Cubic Sc4MnPb from first principles

The starting structure is that of Dy4RhIn (F-43m), with Rh replaced by Mn, In replaced by Pb, and Dy replaced by Sc.

VASP relaxed the atoms and the lattice in PBE, with PBE PAW potentials (Sc_sv, Mn_pv, Pb_d), a 520 eV cutoff, Gaussian smearing of 0.1 eV and 4×4×4 k-points along the computed cell's own vectors. The spins are collinear and spin–orbit coupling is left out, so no moment has an orbital part. An atom's moment is the part within a sphere round it, so the atoms' moments needn't add up to the cell's. In a test, such moments on V to Ni lay typically 0.2 to 0.4 μB from measured ordered moments. In a test, a search of spin orders like the one below ended with antiparallel spins for three in four known antiferromagnets, and with parallel ones for seven in eight ferromagnets.

Computing times, on virtual CPUs of a shared Intel Xeon server
Method | k-points | Work | Runs | Total CPU time
PBE (VASP) | 4×4×4 | 1 cell of 24 atoms, relaxed | 5 | 8.4 h
A total includes any relaxation, mostly from another method's geometry, and further runs for band edges, spin states, other properties or references, whose cells and meshes can differ.

The PBE formation energy is against the pure elements, each relaxed by the same method, and has no fitted corrections. In a test on known compounds, such values lay typically 0.05 eV per atom from measured enthalpies, and over 0.18 in one case of ten. It doesn't show whether the crystal is stable against other compounds.

The crystal is cubic, F-43m (No. 216), with a = 12.951 Å. These and the sites are of the conventional cell, and the computed one has 24 atoms.

Element | Site | Position | Spin moment in PBE (μB)
Sc | 24f | 0, 0, 0.3101 | −0.30
Sc | 24g | 0.0415, 1/4, 1/4 | −0.33
Sc | 16e | 0.1442, 0.1442, 0.8558 | −0.30
Mn | 16e | 0.1456, 0.1456, 0.6456 | 2.33
Pb | 16e | 0.0929, 0.0929, 0.0929 | −0.02

Property | Method and value
Net spin moment of the 24-atom cell | PBE gives 1.27 μB
Formation energy | PBE gives −0.131 eV/atom
Volume | PBE gives 22.63 Å³ per atom

In PBE the state given has parallel spins, and no gap or one of under 0.1 eV. Its spins started with sizes of 4 μB on Mn. The crystal was first relaxed from a start with parallel spins, and two other patterns of signs were then tried at that geometry. The first state is the one given. The nearest other had antiparallel spins that don't cancel, with a net moment of 0.49 μB for this cell, and lay 78 meV per atom of Mn above it. An order that wasn't tried may lie lower. The relaxation kept the symmetry of the atoms and their starting spins. Any distortions of under 0.02 Å were then averaged out.